Crystal record: Pb4SSe2Te (P4/mmm)

The starting structure is that of Pb4SSe3 (P4/mmm), with 1/3 of the Se replaced by Te in one ordered arrangement.

The geometry is from r2SCAN (VASP, 500 eV cutoff) under symmetry constraints. Single-point runs followed with the hybrid HSE06 (VASP). Values from PBEsol (VASP) follow a separate relaxation.

Computing times, on virtual CPUs of a shared Intel Xeon server
Method | k-points | One run
r2SCAN (VASP) | 9×9×3 | not given
r2SCAN (GPAW) | 9×9×3 | 2.7 min on 8 CPUs
PBEsol (VASP) | 9×9×3 | not given
revTPSS (VASP) | 9×9×3 | not given
HSE06 (VASP) | 5×5×2 | not given
One run is the wall time to compute the 8-atom cell from scratch, at fixed geometry with those k-points, plus any analysis of its bands, orbitals and charges, which differs between methods.

Spin-orbit coupling is left out of the properties listed below, though the crystal holds Pb and Te. The formation energy's elemental references include the S8 molecule.

{"space_group": "P4/mmm (No. 123)", "abc_angstrom": [4.414, 4.414, 12.41], "angles": [90, 90, 90], "sites": [["S", "1b", 0, 0, 0.5], ["Se", "2h", 0.5, 0.5, 0.2536], ["Te", "1a", 0, 0, 0], ["Pb", "2g", 0, 0, 0.2626], ["Pb", "1c", 0.5, 0.5, 0], ["Pb", "1d", 0.5, 0.5, 0.5]]}

Property | Method and value
Band gap (eV) | r2SCAN gives 0.39, HSE06 gives 0.57, PBEsol gives 0.00
Formation energy (eV/atom) | r2SCAN gives −0.606, PBEsol gives −0.471
Volume per atom (Å³) | r2SCAN gives 30.23, PBEsol gives 29.09
Bulk modulus (GPa) | PBEsol gives 52
Harmonic-mean electron mass (m_e) | r2SCAN gives 0.151
Harmonic-mean hole mass (m_e) | r2SCAN gives 0.14

In r2SCAN the gap is direct; the valence edge is mainly Te p and Pb s; the conduction edge is mainly Pb p and Se s. Local-orbital BLYP in the program SIESTA disagrees on the volume per atom, giving 33.40 Å³.

The polar vibrations of monochalcogenides of Ge, Sn or Pb are sensitive to the pseudopotential, the basis and, with a narrow gap or none, the k-mesh. Under one functional, two programs can differ on them by tens of cm⁻¹, and even on whether the cell is stable, so a difference between methods needn't come from the functional. At 0 K, PBEsol finds it unstable, with imaginary vibration at the zone centre (down to 47i cm⁻¹).